Relaxed structures: ZrTiO4

Films of ZrTiO4 with (001) faces were cut to different thicknesses. Each has the bulk's composition, and bare surfaces. Indices refer to the conventional cell of the ordered crystal (P21). The in-plane lattice was held at the bulk's, and all atoms relaxed.

The (001) surface of ZrTiO4 (P21), 5.1 Å film, relaxed in r2SCAN (VASP):
12
Lattice="4.8757 0 0 0 4.9772 0 0 0 17.7578" pbc="T T F"
O 4.525 4.268 6.708
Zr 3.918 1.145 6.858
O 2.589 2.608 6.874
O 2.563 0.264 8.125
Ti 3.494 3.602 8.159
O 4.834 1.989 8.297
O 0.028 4.478 9.461
Ti 1.368 1.113 9.599
O 2.299 2.753 9.633
O 2.273 0.119 10.884
Zr 0.944 3.633 10.9
O 0.337 1.78 11.05

The (001) surface of ZrTiO4 (P21), 5.1 Å film, relaxed in PBEsol (Quantum ESPRESSO):
12
Lattice="4.8497 0 0 0 4.9494 0 0 0 17.7578" pbc="T T F"
O 4.509 4.241 6.714
Zr 3.889 1.136 6.865
O 2.569 2.597 6.879
O 2.55 0.264 8.125
Ti 3.48 3.581 8.151
O 4.804 1.979 8.297
O 0.032 4.454 9.461
Ti 1.356 1.106 9.607
O 2.286 2.739 9.632
O 2.268 0.122 10.879
Zr 0.947 3.611 10.893
O 0.327 1.767 11.043

The (001) surface of ZrTiO4 (P21), 10.2 Å film, relaxed in r2SCAN (VASP):
24
Lattice="4.8757 0 0 0 4.9772 0 0 0 22.8634" pbc="T T F"
O 4.286 4.146 6.518
Zr 3.631 1.035 6.701
O 2.295 2.337 7.347
O 2.527 0.027 8.02
O 4.801 1.847 8.008
Ti 3.799 3.571 8.355
Ti 1.553 1.4 9.021
O 0.188 4.436 9.326
O 2.704 2.732 9.774
O 2.406 0.342 10.454
O 0.393 2.005 10.628
Zr 1.207 3.875 11.195
Zr 3.648 1.386 11.668
O 4.462 4.494 12.236
O 2.45 2.831 12.409
O 2.151 0.243 13.09
O 4.667 1.947 13.537
Ti 3.303 3.889 13.842
Ti 1.057 1.083 14.508
O 2.328 2.515 14.843
O 0.054 4.336 14.855
O 2.56 4.826 15.516
Zr 1.224 3.523 16.163
O 0.569 1.657 16.346

The (001) surface of ZrTiO4 (P21), 10.2 Å film, relaxed in PBEsol (Quantum ESPRESSO):
24
Lattice="4.8497 0 0 0 4.9494 0 0 0 22.8634" pbc="T T F"
O 4.267 4.12 6.55
Zr 3.602 1.027 6.732
O 2.277 2.33 7.39
O 2.504 0.017 8.035
O 4.777 1.828 8.027
Ti 3.792 3.553 8.374
Ti 1.556 1.402 9.044
O 0.202 4.412 9.34
O 2.714 2.713 9.809
O 2.419 0.33 10.444
O 0.409 1.992 10.637
Zr 1.204 3.872 11.207
Zr 3.625 1.398 11.657
O 4.42 4.467 12.227
O 2.411 2.805 12.419
O 2.115 0.239 13.055
O 4.627 1.937 13.523
Ti 3.273 3.877 13.819
Ti 1.038 1.079 14.49
O 2.325 2.492 14.828
O 0.052 4.303 14.836
O 2.552 4.805 15.473
Zr 1.228 3.502 16.131
O 0.562 1.645 16.313

The (001) surface of ZrTiO4 (P21), 15.3 Å film, relaxed in r2SCAN (VASP):
36
Lattice="4.8757 0 0 0 4.9772 0 0 0 27.9689" pbc="T T F"
O 4.277 4.085 6.476
Zr 3.592 0.96 6.66
O 2.282 2.279 7.361
O 4.786 1.776 7.939
O 2.509 4.922 7.974
Ti 3.806 3.504 8.322
Ti 1.529 1.328 8.981
O 0.19 4.384 9.264
O 2.735 2.654 9.802
O 2.372 0.267 10.389
O 0.397 1.964 10.528
Zr 1.232 3.789 11.176
Zr 3.613 1.376 11.557
O 4.441 4.473 12.061
O 2.316 2.655 12.519
O 2.245 0.174 12.993
O 4.706 2.109 13.303
Ti 3.526 3.909 13.821
Ti 1.322 1.42 14.148
O 0.142 4.597 14.665
O 2.604 2.663 14.976
O 2.532 0.167 15.45
O 0.407 1.984 15.908
Zr 1.235 3.865 16.411
Zr 3.617 1.3 16.793
O 4.452 4.452 17.44
O 2.476 2.755 17.58
O 2.113 0.165 18.167
O 4.659 1.895 18.705
Ti 3.32 3.816 18.988
Ti 1.042 1.015 19.647
O 2.339 2.434 19.994
O 0.062 4.265 20.03
O 2.567 4.767 20.608
Zr 1.257 3.449 21.309
O 0.571 1.596 21.492

The (001) surface of ZrTiO4 (P21), 15.3 Å film, relaxed in PBEsol (Quantum ESPRESSO):
36
Lattice="4.8497 0 0 0 4.9494 0 0 0 27.9689" pbc="T T F"
O 4.26 4.063 6.534
Zr 3.561 0.958 6.714
O 2.261 2.274 7.419
O 4.757 1.76 7.986
O 2.482 4.888 8.008
Ti 3.795 3.491 8.36
Ti 1.529 1.331 9.027
O 0.199 4.359 9.306
O 2.729 2.646 9.854
O 2.383 0.259 10.398
O 0.405 1.948 10.567
Zr 1.23 3.783 11.205
Zr 3.588 1.379 11.582
O 4.399 4.436 12.072
O 2.276 2.628 12.564
O 2.21 0.162 12.974
O 4.662 2.084 13.321
Ti 3.499 3.899 13.835
Ti 1.323 1.425 14.134
O 0.161 4.558 14.648
O 2.612 2.637 14.995
O 2.546 0.153 15.405
O 0.423 1.961 15.897
Zr 1.234 3.854 16.387
Zr 3.593 1.308 16.764
O 4.417 4.422 17.402
O 2.439 2.734 17.571
O 2.093 0.171 18.115
O 4.623 1.884 18.663
Ti 3.294 3.806 18.942
Ti 1.028 1.016 19.609
O 2.341 2.413 19.961
O 0.066 4.235 19.983
O 2.562 4.749 20.55
Zr 1.262 3.432 21.255
O 0.562 1.588 21.434
